Relaxed structures: TiRhCu

Biaxial strain was applied to TiRhCu in the (010) plane. Positive strain is tensile. Indices refer to the conventional cell of the ordered crystal (C2/c). The atoms and the rest of the lattice relaxed, so that the only stress is the imposed one.

TiRhCu (C2/c), relaxed in PBEsol (our DFT code):
{"group": "C2/c", "cell": {"a": 4.69, "b": 7.839, "c": 4.753, "beta": 111.01}, "sites": [["Cu", "4e", 0, 0.4463, 0.75], ["Rh", "4e", 0, 0.217, 0.25], ["Ti", "4e", 0, 0.1153, 0.75]]}

TiRhCu (C2/c), relaxed in r2SCAN+D3(BJ)-ATM (our DFT code):
{"group": "C2/c", "cell": {"a": 4.711, "b": 7.855, "c": 4.773, "beta": 111.22}, "sites": [["Cu", "4e", 0, 0.4488, 0.75], ["Rh", "4e", 0, 0.2146, 0.25], ["Ti", "4e", 0, 0.1168, 0.75]]}

TiRhCu (C2/c), relaxed in rMS-RPBEl (VASP):
{"group": "C2/c", "cell": {"a": 4.714, "b": 7.908, "c": 4.787, "beta": 110.6}, "sites": [["Cu", "4e", 0, 0.4436, 0.75], ["Rh", "4e", 0, 0.22, 0.25], ["Ti", "4e", 0, 0.1145, 0.75]]}

TiRhCu (C2/c), relaxed in HSE06 (our DFT code):
{"group": "C2/c", "cell": {"a": 4.728, "b": 7.879, "c": 4.781, "beta": 111.21}, "sites": [["Cu", "4e", 0, 0.4507, 0.75], ["Rh", "4e", 0, 0.2121, 0.25], ["Ti", "4e", 0, 0.1183, 0.75]]}

TiRhCu (C2/c), relaxed in BLYP (SIESTA):
{"group": "C2/c", "cell": {"a": 4.829, "b": 8.057, "c": 4.887, "beta": 110.98}, "sites": [["Cu", "4e", 0, 0.4507, 0.75], ["Rh", "4e", 0, 0.2113, 0.25], ["Ti", "4e", 0, 0.1181, 0.75]]}

TiRhCu (C2/c), +1.5% biaxial strain in the (010) plane, relaxed in r2SCAN (our DFT code):
{"group": "C2/c", "cell": {"a": 4.794, "b": 7.787, "c": 4.857, "beta": 111.19}, "sites": [["Cu", "4e", 0, 0.4484, 0.75], ["Rh", "4e", 0, 0.2136, 0.25], ["Ti", "4e", 0, 0.1161, 0.75]]}

TiRhCu (C2/c), +1.5% biaxial strain in the (010) plane, relaxed in PBEsol (our DFT code):
{"group": "C2/c", "cell": {"a": 4.76, "b": 7.75, "c": 4.825, "beta": 111.03}, "sites": [["Cu", "4e", 0, 0.4461, 0.75], ["Rh", "4e", 0, 0.2159, 0.25], ["Ti", "4e", 0, 0.1146, 0.75]]}

TiRhCu (C2/c), +1.5% biaxial strain in the (010) plane, relaxed in r2SCAN+D3(BJ)-ATM (our DFT code):
{"group": "C2/c", "cell": {"a": 4.782, "b": 7.765, "c": 4.845, "beta": 111.23}, "sites": [["Cu", "4e", 0, 0.4484, 0.75], ["Rh", "4e", 0, 0.2137, 0.25], ["Ti", "4e", 0, 0.116, 0.75]]}

TiRhCu (C2/c), +1.5% biaxial strain in the (010) plane, relaxed in HSE06 (our DFT code):
{"group": "C2/c", "cell": {"a": 4.799, "b": 7.789, "c": 4.853, "beta": 111.22}, "sites": [["Cu", "4e", 0, 0.4502, 0.75], ["Rh", "4e", 0, 0.211, 0.25], ["Ti", "4e", 0, 0.117, 0.75]]}

TiRhCu (C2/c), +1.5% biaxial strain in the (010) plane, relaxed in BLYP (SIESTA):
{"group": "C2/c", "cell": {"a": 4.902, "b": 7.967, "c": 4.96, "beta": 110.98}, "sites": [["Cu", "4e", 0, 0.4498, 0.75], ["Rh", "4e", 0, 0.2106, 0.25], ["Ti", "4e", 0, 0.1174, 0.75]]}

TiRhCu (C2/c), +3% biaxial strain in the (010) plane, relaxed in r2SCAN (our DFT code):
{"group": "C2/c", "cell": {"a": 4.865, "b": 7.705, "c": 4.929, "beta": 111.19}, "sites": [["Cu", "4e", 0, 0.4479, 0.75], ["Rh", "4e", 0, 0.2128, 0.25], ["Ti", "4e", 0, 0.115, 0.75]]}

TiRhCu (C2/c), +3% biaxial strain in the (010) plane, relaxed in PBEsol (our DFT code):
{"group": "C2/c", "cell": {"a": 4.83, "b": 7.671, "c": 4.896, "beta": 111.03}, "sites": [["Cu", "4e", 0, 0.4458, 0.75], ["Rh", "4e", 0, 0.215, 0.25], ["Ti", "4e", 0, 0.1139, 0.75]]}

TiRhCu (C2/c), +3% biaxial strain in the (010) plane, relaxed in r2SCAN+D3(BJ)-ATM (our DFT code):
{"group": "C2/c", "cell": {"a": 4.852, "b": 7.684, "c": 4.917, "beta": 111.23}, "sites": [["Cu", "4e", 0, 0.4478, 0.75], ["Rh", "4e", 0, 0.213, 0.25], ["Ti", "4e", 0, 0.115, 0.75]]}

TiRhCu (C2/c), +3% biaxial strain in the (010) plane, relaxed in HSE06 (our DFT code):
{"group": "C2/c", "cell": {"a": 4.87, "b": 7.712, "c": 4.925, "beta": 111.22}, "sites": [["Cu", "4e", 0, 0.4496, 0.75], ["Rh", "4e", 0, 0.21, 0.25], ["Ti", "4e", 0, 0.1156, 0.75]]}

TiRhCu (C2/c), +3% biaxial strain in the (010) plane, relaxed in BLYP (SIESTA):
{"group": "C2/c", "cell": {"a": 4.974, "b": 7.878, "c": 5.034, "beta": 110.98}, "sites": [["Cu", "4e", 0, 0.4495, 0.75], ["Rh", "4e", 0, 0.2094, 0.25], ["Ti", "4e", 0, 0.1165, 0.75]]}

TiRhCu (C2/c), +4.5% biaxial strain in the (010) plane, relaxed in r2SCAN (our DFT code):
{"group": "C2/c", "cell": {"a": 4.935, "b": 7.633, "c": 5.0, "beta": 111.19}, "sites": [["Cu", "4e", 0, 0.4474, 0.75], ["Rh", "4e", 0, 0.2121, 0.25], ["Ti", "4e", 0, 0.1139, 0.75]]}

TiRhCu (C2/c), +4.5% biaxial strain in the (010) plane, relaxed in PBEsol (our DFT code):
{"group": "C2/c", "cell": {"a": 4.901, "b": 7.602, "c": 4.968, "beta": 111.03}, "sites": [["Cu", "4e", 0, 0.4455, 0.75], ["Rh", "4e", 0, 0.2141, 0.25], ["Ti", "4e", 0, 0.113, 0.75]]}

TiRhCu (C2/c), +4.5% biaxial strain in the (010) plane, relaxed in r2SCAN+D3(BJ)-ATM (our DFT code):
{"group": "C2/c", "cell": {"a": 4.923, "b": 7.611, "c": 4.988, "beta": 111.23}, "sites": [["Cu", "4e", 0, 0.4473, 0.75], ["Rh", "4e", 0, 0.2123, 0.25], ["Ti", "4e", 0, 0.1139, 0.75]]}

TiRhCu (C2/c), +4.5% biaxial strain in the (010) plane, relaxed in rMS-RPBEl (VASP):
{"group": "C2/c", "cell": {"a": 4.934, "b": 7.678, "c": 5.018, "beta": 111.07}, "sites": [["Cu", "4e", 0, 0.4471, 0.75], ["Rh", "4e", 0, 0.2145, 0.25], ["Ti", "4e", 0, 0.1144, 0.75]]}

TiRhCu (C2/c), +4.5% biaxial strain in the (010) plane, relaxed in HSE06 (our DFT code):
{"group": "C2/c", "cell": {"a": 4.941, "b": 7.64, "c": 4.997, "beta": 111.22}, "sites": [["Cu", "4e", 0, 0.449, 0.75], ["Rh", "4e", 0, 0.209, 0.25], ["Ti", "4e", 0, 0.114, 0.75]]}

TiRhCu (C2/c), +4.5% biaxial strain in the (010) plane, relaxed in BLYP (SIESTA):
{"group": "C2/c", "cell": {"a": 5.047, "b": 7.809, "c": 5.107, "beta": 110.98}, "sites": [["Cu", "4e", 0, 0.4489, 0.75], ["Rh", "4e", 0, 0.2087, 0.25], ["Ti", "4e", 0, 0.1155, 0.75]]}

TiRhCu (C2/c), +4.5% biaxial strain in the (010) plane, other dimensions held, relaxed in r2SCAN (our DFT code):
{"group": "C2/c", "cell": {"a": 4.935, "b": 7.877, "c": 5.0, "beta": 111.19}, "sites": [["Cu", "4e", 0, 0.4491, 0.75], ["Rh", "4e", 0, 0.2104, 0.25], ["Ti", "4e", 0, 0.1158, 0.75]]}

TiRhCu (C2/c), +4.5% biaxial strain in the (010) plane, other dimensions held, relaxed in PBEsol (our DFT code):
{"group": "C2/c", "cell": {"a": 4.901, "b": 7.838, "c": 4.968, "beta": 111.03}, "sites": [["Cu", "4e", 0, 0.447, 0.75], ["Rh", "4e", 0, 0.2127, 0.25], ["Ti", "4e", 0, 0.1147, 0.75]]}

TiRhCu (C2/c), +4.5% biaxial strain in the (010) plane, other dimensions held, relaxed in r2SCAN+D3(BJ)-ATM (our DFT code):
{"group": "C2/c", "cell": {"a": 4.923, "b": 7.855, "c": 4.988, "beta": 111.23}, "sites": [["Cu", "4e", 0, 0.4491, 0.75], ["Rh", "4e", 0, 0.2107, 0.25], ["Ti", "4e", 0, 0.1158, 0.75]]}

TiRhCu (C2/c), +4.5% biaxial strain in the (010) plane, other dimensions held, relaxed in HSE06 (our DFT code):
{"group": "C2/c", "cell": {"a": 4.941, "b": 7.879, "c": 4.997, "beta": 111.22}, "sites": [["Cu", "4e", 0, 0.4506, 0.75], ["Rh", "4e", 0, 0.2074, 0.25], ["Ti", "4e", 0, 0.1159, 0.75]]}

TiRhCu (C2/c), +4.5% biaxial strain in the (010) plane, other dimensions held, relaxed in BLYP (SIESTA):
{"group": "C2/c", "cell": {"a": 5.047, "b": 8.057, "c": 5.107, "beta": 110.98}, "sites": [["Cu", "4e", 0, 0.4506, 0.75], ["Rh", "4e", 0, 0.2068, 0.25], ["Ti", "4e", 0, 0.1168, 0.75]]}
